Monoclinic In6AsSb5 from first principles

In6AsSb5 was built from Ga6AsSb5 (Cm; itself made from GaSb by substitution) by replacing Ga by In.

How was it computed?
VASP relaxed the cell in r2SCAN, with PBE PAW potentials (As, In_d, Sb), a 450 eV cutoff, Gaussian smearing of 0.02 eV. That geometry also served for LAK (VASP). A copy was also relaxed with PBE (VASP) and the machine-learned potential PET-OMat-S.

Computing times, on virtual CPUs of a shared server
Method | k-points | One run
r2SCAN (VASP) | 6×3×6 | not given
r2SCAN (GPAW) | 6×3×6 | 38 min on 8 CPUs
PBE (VASP) | 6×3×6 | not given
LAK (VASP) | 6×3×6 | not given
PET-OMat-S | n/a | under 1 s on 1 CPU
One run is the wall time to compute the 12-atom cell from scratch, at fixed geometry with those k-points, plus any analysis of its bands, orbitals and charges, which differs between methods.

Where are the atoms?
Monoclinic, Cm (No. 8), with a = 19.931 Å, b = 4.591 Å, c = 9.188 Å, β = 103.3°
In 2a (0.0021, 0, 0.999), 2a (0.6700, 0, 0.347), 2a (0.3255, 0, 0.664), 2a (0.9979, 0, 0.502), 2a (0.6710, 0, 0.824), 2a (0.3338, 0, 0.165)
As 2a (0.7503, 0, 0.625)
Sb 2a (0.0841, 0, 0.297), 2a (0.4161, 0, 0.954), 2a (0.0862, 0, 0.789), 2a (0.7494, 0, 0.125), 2a (0.4133, 0, 0.461)

What does the calculation predict?
Property | Method and value
Band gap (eV) | r2SCAN gives 0.00, PBE gives 0.00, LAK gives 0.12
Formation energy (eV/atom) | r2SCAN gives −0.257, PBE gives −0.132, PET-OMat-S gives −0.126
Volume per atom (Å³) | r2SCAN gives 34.09, PBE gives 35.33, PET-OMat-S gives 35.35
Bulk modulus (GPa) | PET-OMat-S gives 40

It has no band gap in r2SCAN.

What is known of its stability?
At 0 K, PET-OMat-S finds no imaginary vibration in a supercell of 24 atoms.